GdYN2 (P-6m2)

The starting structure is that of YN (P6_3/mmc), with 1/2 of the Y replaced by Gd in one ordered arrangement.

Method
The geometry is from PBEsol (our DFT code, 420 eV cutoff) under symmetry constraints. Single-point runs followed with the hybrid HSEsol (our DFT code). Values from AM05+U (VASP; U = 6 eV on Gd f) follow a separate relaxation.

Computing times, on virtual CPUs of a shared Intel Xeon (Granite Rapids) server
Method | k-points | One run
PBEsol (our DFT code) | 9×9×6 | 61 s on 1 CPU
AM05+U (VASP) | 9×9×6 | not given
r2SCAN (VASP) | 9×9×6 | not given
HSEsol (our DFT code) | 5×5×4 | 2.7 min on 1 CPU
One run is the wall time to compute the 4-atom cell from scratch, at fixed geometry with those k-points, plus any analysis of its bands, orbitals and charges, which differs between methods.

The HSEsol k-mesh misses a band edge, which was reached by a step of 0.33 eV along the PBEsol bands. PBEsol: Without U the 4f levels lie too near the Fermi level. HSEsol: An open 4f shell can settle in one of several states, which need not be the lowest. AM05+U: An open 4f shell can settle in one of several states. Bulk GdYN2 was computed with parallel spins. At its relaxed geometry under PBEsol, the lower of two antiparallel starts ends within 15 meV per magnetic atom, so the true order is left open.

Structure
The crystal is hexagonal (P-6m2). Its primitive cell in extended XYZ format, in Å:
4
Lattice="4.013 0 0 -2.0065 3.4754 0 0 0 4.9086" pbc="T T T"
N 0 0 0
N 0 2.317 2.454
Y 0 0 2.454
Gd 0 2.317 0

Gd has 5 N at 2.32 to 2.45 Å; Y has 5 N at 2.32 to 2.45 Å.

Stability
At 0 K, PBEsol finds it unstable, with imaginary vibration at the zone centre (down to 87i cm⁻¹).

Properties
Property | Method and value
Band gap (eV) | PBEsol gives 0.07, HSEsol gives 1.03, AM05+U gives 0.27
Formation energy (eV/atom) | PBEsol gives −1.659
Spin moment per atom (μB) | PBEsol gives 1.75, HSEsol gives 1.75, AM05+U gives 1.75
Volume per atom (Å³) | PBEsol gives 17.11, AM05+U gives 17.27
Bulk modulus (GPa) | PBEsol gives 134
Shear modulus (GPa) | PBEsol gives 47

The PBEsol gap is so narrow that the bands may be crossed or inverted.